Relaxed structures: EuGeN2

A uniaxial stress strained EuGeN2 along [1-100]. Positive strain is tensile. Indices refer to the conventional cell of the ordered crystal (P3m1). The atoms and the rest of the lattice relaxed, so that the only stress is the imposed one.

EuGeN2 (P3m1), -1.2% uniaxial strain along [1-100], spin-polarized, relaxed in PBEsol (VASP):
{"group": "Cm", "cell": {"a": 5.942, "b": 3.485, "c": 5.913, "beta": 90.92}, "sites": [["Eu", "2a", 0.0054, 0, 0.497], ["Ge", "2a", 0.1647, 0.5, 0.0142], ["N", "2a", 0.1673, 0.5, 0.3199], ["N", "2a", 0.4958, 0.5, 0.9189]]}

EuGeN2 (P3m1), +1.2% uniaxial strain along [1-100], spin-polarized, relaxed in PBEsol (VASP):
{"group": "Cm", "cell": {"a": 6.086, "b": 3.461, "c": 5.854, "beta": 90.64}, "sites": [["Eu", "2a", 0.004, 0, 0.4955], ["Ge", "2a", 0.3323, 0, 0.0128], ["N", "2a", 0.3336, 0, 0.3219], ["N", "2a", 0.4968, 0.5, 0.9199]]}

EuGeN2 (P3m1), +2.4% uniaxial strain along [1-100], spin-polarized, relaxed in PBEsol (VASP):
{"group": "Cm", "cell": {"a": 6.159, "b": 3.449, "c": 5.823, "beta": 91.41}, "sites": [["Eu", "2a", 0.0082, 0, 0.4949], ["Ge", "2a", 0.3313, 0, 0.012], ["N", "2a", 0.3341, 0, 0.323], ["N", "2a", 0.493, 0.5, 0.9201]]}

EuGeN2 (P3m1), +2.4% uniaxial strain along [1-100], other dimensions held, spin-polarized, relaxed in PBEsol (VASP):
{"group": "Cm", "cell": {"a": 6.158, "b": 3.472, "c": 5.885, "beta": 90.0}, "sites": [["Eu", "2a", 0.002, 0, 0.5063], ["Ge", "2a", 0.3341, 0, 0.9861], ["N", "2a", 0.3318, 0, 0.6776], ["N", "2a", 0.4988, 0.5, 0.08]]}
